Relaxed structures: Bi2Sb2S3Te3

Sheets with different numbers of (001) layers were taken from layered Bi2Sb2S3Te3, stacked as in the bulk. Indices refer to the conventional cell of the ordered crystal (Pm). Each sheet stands free in vacuum, and its atoms and in-plane lattice relaxed.

Bi2Sb2S3Te3 (Pm), relaxed in r2SCAN+D3(BJ):
{"group": "Pm", "cell": {"a": 7.164, "b": 4.139, "c": 10.482, "beta": 104.13}, "sites": [["Bi", "1b", 0.0909, 0.5, 0.8228], ["Bi", "1b", 0.9279, 0.5, 0.186], ["S", "1a", 0.0102, 0, 0.9965], ["S", "1a", 0.2199, 0, 0.6815], ["S", "1b", 0.2952, 0.5, 0.3314], ["Sb", "1a", 0.3965, 0, 0.1963], ["Sb", "1a", 0.573, 0, 0.7946], ["Te", "1a", 0.804, 0, 0.3586], ["Te", "1b", 0.5026, 0.5, 0.0067], ["Te", "1b", 0.6799, 0.5, 0.6256]]}

Bi2Sb2S3Te3 (Pm), relaxed in rVV10:
{"group": "Pm", "cell": {"a": 7.32, "b": 4.227, "c": 10.379, "beta": 104.48}, "sites": [["Bi", "1b", 0.0899, 0.5, 0.8152], ["Bi", "1b", 0.9295, 0.5, 0.1879], ["S", "1a", 0.0054, 0, 0.9927], ["S", "1a", 0.218, 0, 0.6712], ["S", "1b", 0.2952, 0.5, 0.3417], ["Sb", "1a", 0.3987, 0, 0.2048], ["Sb", "1a", 0.5725, 0, 0.7918], ["Te", "1a", 0.8093, 0, 0.3674], ["Te", "1b", 0.5019, 0.5, 0.0091], ["Te", "1b", 0.6796, 0.5, 0.6182]]}

Bi2Sb2S3Te3 (Pm), relaxed in r2SCAN+D3(BJ)+SOC:
{"group": "Pm", "cell": {"a": 7.21, "b": 4.149, "c": 10.429, "beta": 104.34}, "sites": [["Bi", "1b", 0.0934, 0.5, 0.8246], ["Bi", "1b", 0.923, 0.5, 0.1956], ["S", "1a", 0.0223, 0, 0.002], ["S", "1a", 0.2223, 0, 0.6785], ["S", "1b", 0.296, 0.5, 0.3288], ["Sb", "1a", 0.3852, 0, 0.189], ["Sb", "1a", 0.5698, 0, 0.7898], ["Te", "1a", 0.8016, 0, 0.3655], ["Te", "1b", 0.5055, 0.5, 0.0041], ["Te", "1b", 0.6809, 0.5, 0.622]]}

A sheet of Bi2Sb2S3Te3 (Pm), 1 layer, relaxed in r2SCAN+D3(BJ):
10
Lattice="7.1375 0 0 0 4.1302 0 0 0 20.5305" pbc="T T F"
Te 5.819 2.065 6.465
S 2.358 0 7.112
Sb 4.631 0 8.175
Bi 1.102 2.065 8.577
S 0.095 0 10.352
Te 3.599 2.065 10.374
Sb 2.323 0 12.283
Bi 6.127 2.065 12.314
S 1.287 2.065 13.698
Te 4.776 0 14.028

A sheet of Bi2Sb2S3Te3 (Pm), 1 layer, relaxed in rVV10:
10
Lattice="7.2565 0 0 0 4.2007 0 0 0 20.5305" pbc="T T F"
Te 5.936 2.1 6.422
S 2.399 0 7.047
Sb 4.715 0 8.168
Bi 1.119 2.1 8.519
S 0.058 0 10.32
Te 3.654 2.1 10.388
Sb 2.368 0 12.349
Bi 6.238 2.1 12.316
S 1.301 2.1 13.77
Te 4.867 0 14.079

A sheet of Bi2Sb2S3Te3 (Pm), 1 layer, relaxed in r2SCAN+D3(BJ)+SOC:
10
Lattice="7.1612 0 0 0 4.1328 0 0 0 20.5305" pbc="T T F"
Te 5.844 2.066 6.425
S 2.385 0 7.094
Sb 4.655 0 8.122
Bi 1.134 2.066 8.603
Te 3.637 2.066 10.348
S 0.15 0 10.407
Sb 2.276 0 12.211
Bi 6.087 2.066 12.411
S 1.296 2.066 13.661
Te 4.759 0 14.095

A sheet of Bi2Sb2S3Te3 (Pm), 2 layers, relaxed in r2SCAN+D3(BJ):
20
Lattice="7.1527 0 0 0 4.134 0 0 0 30.5791" pbc="T T F"
Te 5.86 2.067 6.404
S 2.411 0 7.033
Sb 4.677 0 8.117
Bi 1.146 2.067 8.483
S 0.124 0 10.245
Te 3.624 2.067 10.313
Sb 2.373 0 12.235
Bi 6.197 2.067 12.179
S 1.302 2.067 13.629
Te 4.859 0 13.92
Te 3.264 2.067 16.641
S 6.962 0 17.228
Sb 2.055 0 18.356
Bi 5.681 2.067 18.682
S 4.674 0 20.459
Te 1.028 2.067 20.514
Sb 6.904 0 22.425
Bi 3.565 2.067 22.418
S 5.869 2.067 23.821
Te 2.221 0 24.142

A sheet of Bi2Sb2S3Te3 (Pm), 2 layers, relaxed in rVV10:
20
Lattice="7.2859 0 0 0 4.2127 0 0 0 30.5791" pbc="T T F"
Te 5.963 2.106 6.412
S 2.441 0 7.015
Sb 4.752 0 8.159
Bi 1.15 2.106 8.462
S 0.069 0 10.247
Te 3.661 2.106 10.377
Bi 6.307 2.106 12.213
Sb 2.404 0 12.348
S 1.292 2.106 13.749
Te 4.958 0 14.015
Te 3.352 2.106 16.553
S 7.108 0 17.115
Sb 2.11 0 18.302
Bi 5.805 2.106 18.586
S 4.75 0 20.388
Te 1.062 2.106 20.486
Sb 7.057 0 22.447
Bi 3.661 2.106 22.379
S 5.99 2.106 23.844
Te 2.297 0 24.147

A sheet of Bi2Sb2S3Te3 (Pm), 2 layers, relaxed in r2SCAN+D3(BJ)+SOC:
20
Lattice="7.1852 0 0 0 4.1402 0 0 0 30.5791" pbc="T T F"
Te 5.894 2.07 6.39
S 2.444 0 7.036
Sb 4.705 0 8.084
Bi 1.177 2.07 8.526
S 0.189 0 10.319
Te 3.665 2.07 10.306
Sb 2.326 0 12.173
Bi 6.17 2.07 12.282
S 1.314 2.07 13.61
Te 4.847 0 13.99
Te 3.293 2.07 16.603
S 7.015 0 17.196
Sb 2.06 0 18.304
Bi 5.721 2.07 18.685
S 4.757 0 20.497
Te 1.061 2.07 20.471
Sb 6.876 0 22.33
Bi 3.516 2.07 22.496
S 5.906 2.07 23.758
Te 2.199 0 24.188
